Relaxed structures: B3NPAs

Films of B3NPAs with (010) faces were cut to different thicknesses. Each has the bulk's composition, and bare surfaces. Indices refer to the conventional cell of the ordered crystal (Cm). The in-plane lattice was held at the bulk's, and all atoms relaxed.

B3NPAs (Cm), relaxed in r2SCAN:
{"group": "Cm", "cell": {"a": 5.848, "b": 2.945, "c": 7.671, "beta": 96.5}, "sites": [["As", "2a", 0.3185, 0, 0.4365], ["B", "2a", 0.1248, 0.5, 0.3357], ["B", "2a", 0.3568, 0, 0.7055], ["B", "2a", 0.405, 0.5, 0.9887], ["N", "2a", 0.3718, 0.5, 0.7838], ["P", "2a", 0.0932, 0.5, 0.0823]]}

B3NPAs (Cm), relaxed in PBEsol:
{"group": "Cm", "cell": {"a": 5.83, "b": 2.924, "c": 7.666, "beta": 96.63}, "sites": [["As", "2a", 0.3215, 0, 0.4376], ["B", "2a", 0.1244, 0.5, 0.3344], ["B", "2a", 0.3577, 0, 0.7067], ["B", "2a", 0.4025, 0.5, 0.9879], ["N", "2a", 0.3704, 0.5, 0.7838], ["P", "2a", 0.0937, 0.5, 0.0821]]}

B3NPAs (Cm), relaxed in r2SCAN+D4:
{"group": "Cm", "cell": {"a": 5.823, "b": 2.938, "c": 7.651, "beta": 96.45}, "sites": [["As", "2a", 0.3185, 0, 0.4366], ["B", "2a", 0.1248, 0.5, 0.3357], ["B", "2a", 0.3568, 0, 0.7055], ["B", "2a", 0.405, 0.5, 0.9887], ["N", "2a", 0.3718, 0.5, 0.7836], ["P", "2a", 0.0934, 0.5, 0.0824]]}

The (010) surface of B3NPAs (Cm), 4.4 Å film, relaxed in r2SCAN:
18
Lattice="7.6702 -0.0035 0 -0.6589 5.8103 0 0 0 15.9635" pbc="T T F"
P 6.386 5.407 6.134
As 4.041 0.814 6.569
B -0.211 3.917 6.697
N 1.171 4.192 6.695
B 4.682 5.116 6.688
B 1.569 5.592 7.093
N 1.383 0.611 7.982
B -0.029 0.703 7.982
B 4.885 2.114 7.982
P 6.797 2.482 7.982
As 3.912 3.794 7.982
B 1.919 4.042 7.982
B 1.569 5.592 8.87
B -0.211 3.917 9.267
N 1.171 4.192 9.268
B 4.682 5.116 9.275
As 4.041 0.814 9.394
P 6.386 5.407 9.83

The (010) surface of B3NPAs (Cm), 4.4 Å film, relaxed in PBEsol:
18
Lattice="7.6666 -0.0115 0 -0.6646 5.7913 0 0 0 15.9635" pbc="T T F"
P 6.386 5.402 6.167
As 4.04 0.8 6.577
B -0.221 3.906 6.719
N 1.166 4.178 6.697
B 4.682 5.099 6.723
B 1.561 5.579 7.084
N 1.385 0.612 7.982
B -0.04 0.684 7.982
B 4.879 2.091 7.982
P 6.788 2.462 7.982
As 3.899 3.763 7.982
B 1.911 4.013 7.982
B 1.561 5.579 8.879
B -0.221 3.906 9.244
B 4.682 5.099 9.24
N 1.166 4.178 9.267
As 4.04 0.8 9.387
P 6.386 5.402 9.797

The (010) surface of B3NPAs (Cm), 4.4 Å film, relaxed in r2SCAN+D4:
18
Lattice="7.6508 0.0004 0 -0.6543 5.7859 0 0 0 15.9635" pbc="T T F"
P 6.373 5.391 6.132
As 4.027 0.82 6.562
B -0.208 3.896 6.696
N 1.173 4.17 6.696
B 4.67 5.1 6.683
B 1.57 5.57 7.092
N 1.381 0.613 7.982
B -0.03 0.699 7.982
B 4.872 2.104 7.982
P 6.779 2.474 7.982
As 3.906 3.783 7.982
B 1.918 4.02 7.982
B 1.57 5.57 8.871
B -0.208 3.896 9.268
N 1.173 4.17 9.268
B 4.67 5.1 9.28
As 4.027 0.82 9.401
P 6.373 5.391 9.831

The (010) surface of B3NPAs (Cm), 5.9 Å film, relaxed in r2SCAN:
24
Lattice="7.6702 -0.0035 0 -0.6589 5.8103 0 0 0 17.4452" pbc="T T F"
As 3.956 0.791 6.217
P 6.422 5.413 6.229
B 4.589 5.15 6.593
B -0.215 3.946 6.853
N 1.166 4.317 6.984
B 1.63 5.74 7.086
B 4.843 1.986 7.809
P 6.763 2.395 7.853
As 3.941 3.812 7.927
B 0.007 0.605 7.95
N 1.543 0.695 8.065
B 1.887 3.826 8.154
B 2.217 0.921 9.291
N 1.214 3.6 9.38
As 4.271 0.907 9.518
B -0.323 3.51 9.495
B 4.514 4.891 9.637
P 6.434 5.3 9.592
B 1.96 2.835 10.359
N 1.495 1.412 10.461
B 0.115 1.041 10.593
B 4.919 2.244 10.852
P 6.752 2.508 11.217
As 3.626 3.696 11.228

The (010) surface of B3NPAs (Cm), 5.9 Å film, relaxed in PBEsol:
24
Lattice="7.6666 -0.0115 0 -0.6646 5.7913 0 0 0 17.4452" pbc="T T F"
As 3.958 0.786 6.243
P 6.415 5.397 6.243
B 4.588 5.13 6.609
B -0.229 3.931 6.868
N 1.154 4.299 6.982
B 1.629 5.713 7.1
B 4.842 1.97 7.816
P 6.754 2.376 7.861
As 3.937 3.79 7.93
B 0.005 0.602 7.958
N 1.535 0.696 8.067
B 1.887 3.817 8.154
B 2.219 0.921 9.292
N 1.203 3.592 9.379
As 4.269 0.894 9.515
B -0.327 3.498 9.487
B 4.51 4.866 9.629
P 6.422 5.271 9.584
B 1.961 2.818 10.345
N 1.487 1.403 10.463
B 0.103 1.035 10.577
B 4.92 2.234 10.836
P 6.747 2.501 11.203
As 3.626 3.681 11.202

The (010) surface of B3NPAs (Cm), 5.9 Å film, relaxed in r2SCAN+D4:
24
Lattice="7.6508 0.0004 0 -0.6543 5.7859 0 0 0 17.4452" pbc="T T F"
As 3.943 0.797 6.213
P 6.41 5.397 6.226
B 4.579 5.133 6.592
B -0.212 3.926 6.85
N 1.167 4.295 6.981
B 1.629 5.719 7.083
B 4.832 1.979 7.808
P 6.746 2.386 7.855
As 3.935 3.8 7.93
B 0.006 0.6 7.952
N 1.54 0.693 8.066
B 1.886 3.808 8.153
B 2.213 0.915 9.292
N 1.213 3.586 9.379
As 4.262 0.907 9.515
B -0.321 3.493 9.493
B 4.505 4.872 9.638
P 6.419 5.279 9.591
B 1.956 2.826 10.362
N 1.495 1.402 10.465
B 0.115 1.033 10.595
B 4.906 2.24 10.853
P 6.737 2.504 11.219
As 3.616 3.69 11.232

The (010) surface of B3NPAs (Cm), 7.4 Å film, relaxed in r2SCAN:
30
Lattice="7.6702 -0.0035 0 -0.6589 5.8103 0 0 0 18.927" pbc="T T F"
As 3.922 0.801 6.214
P 6.444 5.414 6.195
B 4.593 5.178 6.545
B -0.215 3.96 6.878
N 1.152 4.342 7.092
B 1.631 5.787 7.195
B 4.828 1.993 7.775
P 6.768 2.375 7.828
As 3.932 3.809 7.849
B 0.019 0.607 7.95
N 1.536 0.76 8.161
B 1.9 3.76 8.191
B 2.156 0.877 9.463
As 4.265 0.984 9.463
B -0.331 3.46 9.463
N 1.255 3.537 9.463
B 4.552 4.957 9.463
P 6.416 5.302 9.463
B 1.9 3.76 10.736
N 1.536 0.76 10.766
B 0.019 0.607 10.977
P 6.768 2.375 11.099
As 3.932 3.809 11.078
B 4.828 1.993 11.152
B 1.631 5.787 11.732
N 1.152 4.342 11.835
B -0.215 3.96 12.049
B 4.593 5.178 12.382
As 3.922 0.801 12.713
P 6.444 5.414 12.732

The (010) surface of B3NPAs (Cm), 7.4 Å film, relaxed in PBEsol:
30
Lattice="7.6666 -0.0115 0 -0.6646 5.7913 0 0 0 18.927" pbc="T T F"
As 3.922 0.793 6.236
P 6.436 5.399 6.214
B 4.592 5.163 6.568
B -0.233 3.947 6.903
N 1.14 4.325 7.097
B 1.632 5.759 7.212
B 4.827 1.975 7.781
P 6.757 2.355 7.838
As 3.928 3.787 7.855
B 0.02 0.607 7.954
N 1.531 0.765 8.163
B 1.898 3.741 8.192
B 2.157 0.881 9.463
As 4.261 0.967 9.463
B -0.332 3.454 9.463
N 1.244 3.522 9.463
B 4.549 4.933 9.463
P 6.412 5.278 9.463
B 1.898 3.741 10.735
N 1.531 0.765 10.764
B 0.02 0.607 10.973
B 4.827 1.975 11.146
P 6.757 2.355 11.089
As 3.928 3.787 11.072
B 1.632 5.759 11.715
N 1.14 4.325 11.83
B -0.233 3.947 12.024
B 4.592 5.163 12.359
As 3.922 0.793 12.691
P 6.436 5.399 12.713

The (010) surface of B3NPAs (Cm), 7.4 Å film, relaxed in r2SCAN+D4:
30
Lattice="7.6508 0.0004 0 -0.6543 5.7859 0 0 0 18.927" pbc="T T F"
As 3.91 0.806 6.213
P 6.431 5.398 6.195
B 4.583 5.16 6.546
B -0.212 3.94 6.878
N 1.153 4.32 7.092
B 1.63 5.766 7.194
B 4.817 1.986 7.778
P 6.751 2.367 7.832
As 3.925 3.796 7.853
B 0.019 0.604 7.953
N 1.534 0.761 8.163
B 1.899 3.741 8.192
B 2.153 0.878 9.463
As 4.254 0.983 9.463
B -0.33 3.444 9.463
N 1.254 3.519 9.463
B 4.543 4.938 9.463
P 6.403 5.282 9.463
B 1.899 3.741 10.735
N 1.534 0.761 10.764
B 0.019 0.604 10.974
B 4.817 1.986 11.149
P 6.751 2.367 11.095
As 3.925 3.796 11.074
B 1.63 5.766 11.733
N 1.153 4.32 11.835
B -0.212 3.94 12.049
B 4.583 5.16 12.381
As 3.91 0.806 12.714
P 6.431 5.398 12.732

The (010) surface of B3NPAs (Cm), 8.9 Å film, relaxed in r2SCAN:
36
Lattice="7.6702 -0.0035 0 -0.6589 5.8103 0 0 0 20.4087" pbc="T T F"
As 3.905 0.803 6.212
P 6.447 5.406 6.209
B 4.583 5.179 6.525
B -0.202 3.951 6.884
N 1.154 4.342 7.134
B 1.626 5.786 7.226
B 4.825 2.012 7.744
P 6.781 2.376 7.81
As 3.922 3.819 7.824
B 0.021 0.611 7.96
N 1.535 0.737 8.225
B 1.896 3.814 8.275
As 4.249 0.984 9.407
B 4.541 4.979 9.42
P 6.417 5.289 9.441
B 2.173 0.805 9.515
B -0.32 3.481 9.454
N 1.246 3.638 9.556
N 1.576 0.733 10.852
B 1.844 3.71 10.894
B 0.01 0.576 10.955
B 4.871 2.074 10.989
P 6.746 2.383 10.967
As 3.919 3.889 11.002
B 2.226 0.909 12.134
N 1.205 3.642 12.183
B -0.308 3.516 12.449
As 4.251 0.914 12.585
P 6.452 5.281 12.598
B 4.496 4.918 12.665
B 1.955 2.881 13.182
N 1.484 1.437 13.274
B 0.127 1.046 13.525
B 4.913 2.274 13.884
P 6.777 2.5 14.199
As 3.576 3.708 14.196

The (010) surface of B3NPAs (Cm), 8.9 Å film, relaxed in PBEsol:
36
Lattice="7.6666 -0.0115 0 -0.6646 5.7913 0 0 0 20.4087" pbc="T T F"
As 3.906 0.795 6.243
P 6.439 5.39 6.235
B 4.583 5.162 6.55
B -0.22 3.938 6.911
N 1.144 4.323 7.139
B 1.627 5.757 7.247
B 4.825 1.997 7.755
P 6.769 2.356 7.824
As 3.917 3.797 7.831
B 0.021 0.612 7.967
N 1.526 0.74 8.229
B 1.896 3.801 8.278
As 4.245 0.967 9.409
B 4.536 4.955 9.42
P 6.41 5.264 9.446
B 2.172 0.8 9.515
B -0.32 3.477 9.452
N 1.238 3.629 9.557
N 1.571 0.733 10.851
B 1.84 3.696 10.893
B 0.013 0.581 10.957
B 4.869 2.059 10.988
P 6.742 2.368 10.963
As 3.912 3.862 11
B 2.229 0.905 12.131
N 1.194 3.635 12.18
B -0.311 3.507 12.441
As 4.249 0.902 12.578
P 6.437 5.252 12.584
B 4.492 4.892 12.654
B 1.959 2.861 13.162
N 1.476 1.428 13.27
B 0.112 1.042 13.498
B 4.916 2.267 13.859
P 6.771 2.494 14.174
As 3.574 3.691 14.166

The (010) surface of B3NPAs (Cm), 8.9 Å film, relaxed in r2SCAN+D4:
36
Lattice="7.6508 0.0004 0 -0.6543 5.7859 0 0 0 20.4087" pbc="T T F"
As 3.893 0.809 6.214
P 6.434 5.39 6.211
B 4.573 5.161 6.527
B -0.2 3.932 6.885
N 1.156 4.321 7.135
B 1.625 5.765 7.227
B 4.814 2.005 7.748
P 6.764 2.368 7.816
As 3.915 3.807 7.83
B 0.02 0.608 7.965
N 1.532 0.738 8.228
B 1.896 3.795 8.277
As 4.238 0.982 9.408
B 4.532 4.96 9.422
P 6.403 5.268 9.443
B 2.17 0.804 9.516
B -0.318 3.465 9.455
N 1.246 3.622 9.557
N 1.573 0.729 10.852
B 1.842 3.697 10.893
B 0.009 0.572 10.953
B 4.859 2.067 10.986
P 6.73 2.375 10.965
As 3.911 3.875 11.001
B 2.223 0.902 12.132
N 1.205 3.631 12.18
B -0.307 3.501 12.444
As 4.242 0.914 12.579
P 6.436 5.261 12.592
B 4.487 4.898 12.661
B 1.952 2.872 13.182
N 1.483 1.428 13.273
B 0.127 1.039 13.524
B 4.9 2.268 13.881
P 6.762 2.497 14.198
As 3.565 3.702 14.195
